Crystal record: Rb5BrI4 (I4/mmm)

Rb5BrI4 was modelled from Na5BrI4 (I4/mmm) by replacing Na by Rb.

r2SCAN: meta-GGA DFT (our DFT code), gave the structure
HSE06: hybrid DFT (our DFT code), at the r2SCAN geometry
PBEsol: plane-wave DFT (our DFT code), relaxed for itself

Computing times, on virtual CPUs of a shared AMD EPYC server
Method | k-points | One run
r2SCAN (our DFT code) | 5×5×5 | 98 s on 1 CPU
PBEsol (our DFT code) | 5×5×5 | 65 s on 1 CPU
mBEEF (VASP) | 5×5×5 | not given
rSCAN (VASP) | 5×5×5 | not given
LC-ωPBE (VASP) | 3×3×3 | not given
HSE06 (our DFT code) | 3×3×3 | 52 s on 2 CPUs
One run is the wall time to compute the 10-atom cell from scratch, at fixed geometry with those k-points, plus any analysis of its bands, orbitals and charges, which differs between methods.

Spin-orbit coupling is left out of the properties listed below, though the crystal holds I. The formation energy's elemental references include the Br2 molecule and the I2 molecule.

The crystal is tetragonal (I4/mmm). Its primitive cell in POSCAR format:
Rb5BrI4
1.0
0 -5.1789 0
-5.1789 0 0
2.5895 -2.5895 -18.2588
Rb Br I
5 1 4
Direct
0 0 0
0.2 0.8 0.6
0.8 0.2 0.4
0.404 0.596 0.192
0.596 0.404 0.808
0.5 0.5 0
0.0991 0.9009 0.8018
0.9009 0.0991 0.1982
0.3015 0.6985 0.3969
0.6985 0.3015 0.6031

At 0 K, r2SCAN finds a vibration that is very soft or unstable.

Property | r2SCAN | HSE06 | PBEsol
Band gap (eV) | 4.39 | 4.80 | 3.75
Formation energy (eV/atom) | −1.889 | n/a | −1.684
Volume per atom (Å³) | 48.97 | n/a | 46.94
Bulk modulus (GPa) | n/a | n/a | 11
Harmonic-mean electron mass (m_e) | 0.367 | n/a | 0.340
Harmonic-mean hole mass (m_e) | 1.42 | n/a | 1.22

In r2SCAN the gap is direct; the valence edge is mainly I p; the conduction edge is mainly Rb s. LC-ωPBE typically makes a semiconductor's gap 4.5 eV too wide. The hybrid LC-ωPBE in the program VASP disagrees on the band gap, giving 10.45 eV.